Relaxed structures: YRe2SiC

Shear strain was applied to YRe2SiC between [010] and [001]. The strain is the decrease of the right angle between them, in hundredths of a radian. Indices refer to the conventional cell of the ordered crystal (Cmcm). Only the atoms relaxed in the strained cells.

YRe2SiC (Cmcm), unstable to distortion according to a learned potential, relaxed in PBEsol (VASP):
{"group": "Cmcm", "cell": {"a": 3.918, "b": 10.84, "c": 7.221}, "sites": [["C", "4a", 0, 0, 0], ["Re", "8f", 0, 0.1741, 0.5622], ["Si", "4c", 0, 0.2642, 0.25], ["Y", "4c", 0, 0.4576, 0.75]]}

YRe2SiC (Cmcm), +1.2% shear strain between [010] and [001], relaxed in PBEsol (VASP):
{"group": "C2/m", "cell": {"a": 10.84, "b": 3.918, "c": 7.221, "beta": 90.69}, "sites": [["C", "2a", 0, 0, 0], ["C", "2c", 0, 0, 0.5], ["Re", "4i", 0.1738, 0, 0.5625], ["Re", "4i", 0.1744, 0, 0.938], ["Si", "4i", 0.2359, 0.5, 0.7481], ["Y", "4i", 0.0424, 0.5, 0.2499]]}

YRe2SiC (Cmcm), +2.4% shear strain between [010] and [001], relaxed in PBEsol (VASP):
{"group": "C2/m", "cell": {"a": 10.84, "b": 3.918, "c": 7.221, "beta": 91.38}, "sites": [["C", "2a", 0, 0, 0], ["C", "2c", 0, 0, 0.5], ["Re", "4i", 0.1736, 0, 0.5625], ["Re", "4i", 0.1746, 0, 0.9381], ["Si", "4i", 0.2359, 0.5, 0.7466], ["Y", "4i", 0.0423, 0.5, 0.2499]]}

YRe2SiC (Cmcm), +3.6% shear strain between [010] and [001], relaxed in PBEsol (VASP):
{"group": "C2/m", "cell": {"a": 10.841, "b": 3.918, "c": 7.222, "beta": 92.06}, "sites": [["C", "2a", 0, 0, 0], ["C", "2c", 0, 0, 0.5], ["Re", "4i", 0.173, 0, 0.5633], ["Re", "4i", 0.1754, 0, 0.9388], ["Si", "4i", 0.2361, 0.5, 0.7436], ["Y", "4i", 0.042, 0.5, 0.2499]]}
